Relaxed structures: Mg2TiO4

In Mg2TiO4, one Ti atom in 4 was replaced by V, Nb or Bi. All runs used one cell of 28 atoms, in which the atoms and the lattice relaxed.

V substituting for Ti in Mg2TiO4 (Pbam), 1 in 4, spin-polarized, relaxed in r2SCAN:
{"group": "C2/m", "cell": {"a": 10.181, "b": 5.88, "c": 9.476, "beta": 90.48}, "sites": [["Mg", "8j", 0.0118, 0.2486, 0.711], ["Mg", "8j", 0.2392, 0.2487, 0.2071], ["O", "4i", 0.1009, 0.5, 0.1699], ["O", "4i", 0.1024, 0, 0.1769], ["O", "4i", 0.1466, 0.5, 0.6754], ["O", "4i", 0.1486, 0, 0.6764], ["O", "8j", 0.1054, 0.2496, 0.9219], ["O", "8j", 0.145, 0.2511, 0.4201], ["Ti", "2a", 0, 0, 0], ["Ti", "4i", 0.2473, 0.5, 0.4989], ["V", "2b", 0, 0.5, 0]]}

V substituting for Ti in Mg2TiO4 (Pbam), 1 in 4, spin-polarized, relaxed in PBEsol:
{"group": "C2/m", "cell": {"a": 10.208, "b": 5.858, "c": 9.455, "beta": 90.53}, "sites": [["Mg", "8j", 0.0129, 0.2489, 0.7097], ["Mg", "8j", 0.238, 0.2488, 0.2058], ["O", "4i", 0.0989, 0.5, 0.1717], ["O", "4i", 0.1003, 0, 0.1781], ["O", "4i", 0.1486, 0.5, 0.6765], ["O", "4i", 0.1505, 0, 0.6779], ["O", "8j", 0.1065, 0.2509, 0.924], ["O", "8j", 0.1441, 0.2507, 0.4222], ["Ti", "2a", 0, 0, 0], ["Ti", "4i", 0.2481, 0.5, 0.4993], ["V", "2b", 0, 0.5, 0]]}

V substituting for Ti in Mg2TiO4 (Pbam), 1 in 4, spin-polarized, relaxed in r2SCAN+D3(BJ):
{"group": "C2/m", "cell": {"a": 10.136, "b": 5.858, "c": 9.431, "beta": 90.5}, "sites": [["Mg", "8j", 0.0127, 0.2487, 0.7103], ["Mg", "8j", 0.2382, 0.2488, 0.2063], ["O", "4i", 0.0997, 0.5, 0.1713], ["O", "4i", 0.1012, 0, 0.1781], ["O", "4i", 0.1478, 0.5, 0.6765], ["O", "4i", 0.1498, 0, 0.6776], ["O", "8j", 0.1067, 0.2497, 0.9233], ["O", "8j", 0.1437, 0.2509, 0.4214], ["Ti", "2a", 0, 0, 0], ["Ti", "4i", 0.2481, 0.5, 0.4994], ["V", "2b", 0, 0.5, 0]]}

Nb substituting for Ti in Mg2TiO4 (Pbam), 1 in 4, spin-polarized, relaxed in r2SCAN:
{"group": "C2/m", "cell": {"a": 10.225, "b": 5.9, "c": 9.633, "beta": 90.06}, "sites": [["Mg", "8j", 0.011, 0.2469, 0.7061], ["Mg", "8j", 0.2396, 0.2478, 0.2157], ["Nb", "2b", 0, 0.5, 0], ["O", "4i", 0.1026, 0, 0.1754], ["O", "4i", 0.1049, 0.5, 0.1765], ["O", "4i", 0.1449, 0.5, 0.6731], ["O", "4i", 0.1466, 0, 0.6731], ["O", "8j", 0.1087, 0.2515, 0.9166], ["O", "8j", 0.1455, 0.2495, 0.4193], ["Ti", "2a", 0, 0, 0], ["Ti", "4i", 0.2488, 0.5, 0.4994]]}

Nb substituting for Ti in Mg2TiO4 (Pbam), 1 in 4, spin-polarized, relaxed in PBEsol (doubtful):
{"group": "C2/m", "cell": {"a": 10.255, "b": 5.878, "c": 9.608, "beta": 90.05}, "sites": [["Mg", "8j", 0.0119, 0.2471, 0.705], ["Mg", "8j", 0.2387, 0.248, 0.2148], ["Nb", "2b", 0, 0.5, 0], ["O", "4i", 0.1009, 0, 0.176], ["O", "4i", 0.103, 0.5, 0.1776], ["O", "4i", 0.1466, 0.5, 0.6745], ["O", "4i", 0.1482, 0, 0.674], ["O", "8j", 0.1096, 0.2494, 0.9185], ["O", "8j", 0.1447, 0.2495, 0.4208], ["Ti", "2a", 0, 0, 0], ["Ti", "4i", 0.249, 0.5, 0.4995]]}

Nb substituting for Ti in Mg2TiO4 (Pbam), 1 in 4, spin-polarized, relaxed in r2SCAN+D3(BJ):
{"group": "C2/m", "cell": {"a": 10.18, "b": 5.879, "c": 9.591, "beta": 90.02}, "sites": [["Mg", "8j", 0.0117, 0.247, 0.7054], ["Mg", "8j", 0.2388, 0.2478, 0.2153], ["Nb", "2b", 0, 0.5, 0], ["O", "4i", 0.1017, 0, 0.1762], ["O", "4i", 0.1039, 0.5, 0.1777], ["O", "4i", 0.1458, 0.5, 0.6741], ["O", "4i", 0.1476, 0, 0.6741], ["O", "8j", 0.11, 0.2511, 0.9177], ["O", "8j", 0.1443, 0.2494, 0.4204], ["Ti", "2a", 0, 0, 0], ["Ti", "4i", 0.2489, 0.5, 0.4995]]}

Bi substituting for Ti in Mg2TiO4 (Pbam), 1 in 4, spin-polarized, relaxed in r2SCAN:
{"group": "C2/m", "cell": {"a": 10.245, "b": 6.04, "c": 9.722, "beta": 90.77}, "sites": [["Bi", "2a", 0, 0, 0], ["Mg", "8j", 0.0093, 0.2544, 0.2965], ["Mg", "8j", 0.24, 0.2535, 0.7803], ["O", "4i", 0.1064, 0.5, 0.8239], ["O", "4i", 0.1093, 0, 0.8063], ["O", "4i", 0.1425, 0.5, 0.3355], ["O", "4i", 0.1455, 0, 0.3259], ["O", "8j", 0.1084, 0.2759, 0.0894], ["O", "8j", 0.1476, 0.249, 0.5774], ["Ti", "2b", 0, 0.5, 0], ["Ti", "4i", 0.243, 0, 0.5048]]}

Bi substituting for Ti in Mg2TiO4 (Pbam), 1 in 4, spin-polarized, relaxed in PBEsol:
{"group": "C2/m", "cell": {"a": 10.277, "b": 6.038, "c": 9.691, "beta": 90.85}, "sites": [["Bi", "2a", 0, 0, 0], ["Mg", "8j", 0.0105, 0.2548, 0.2978], ["Mg", "8j", 0.2389, 0.2539, 0.781], ["O", "4i", 0.1046, 0.5, 0.8227], ["O", "4i", 0.1077, 0, 0.8048], ["O", "4i", 0.1443, 0.5, 0.3347], ["O", "4i", 0.1474, 0, 0.3248], ["O", "8j", 0.1094, 0.277, 0.088], ["O", "8j", 0.1467, 0.2486, 0.5756], ["Ti", "2b", 0, 0.5, 0], ["Ti", "4i", 0.2405, 0, 0.5061]]}

Bi substituting for Ti in Mg2TiO4 (Pbam), 1 in 4, spin-polarized, relaxed in r2SCAN+D3(BJ):
{"group": "C2/m", "cell": {"a": 10.199, "b": 6.017, "c": 9.678, "beta": 90.75}, "sites": [["Bi", "2a", 0, 0, 0], ["Mg", "8j", 0.01, 0.2543, 0.297], ["Mg", "8j", 0.2394, 0.2534, 0.7807], ["O", "4i", 0.1055, 0.5, 0.8231], ["O", "4i", 0.1085, 0, 0.8054], ["O", "4i", 0.1435, 0.5, 0.3344], ["O", "4i", 0.1461, 0, 0.3251], ["O", "8j", 0.1097, 0.2758, 0.0883], ["O", "8j", 0.1466, 0.2497, 0.5764], ["Ti", "2b", 0, 0.5, 0], ["Ti", "4i", 0.2436, 0, 0.5043]]}
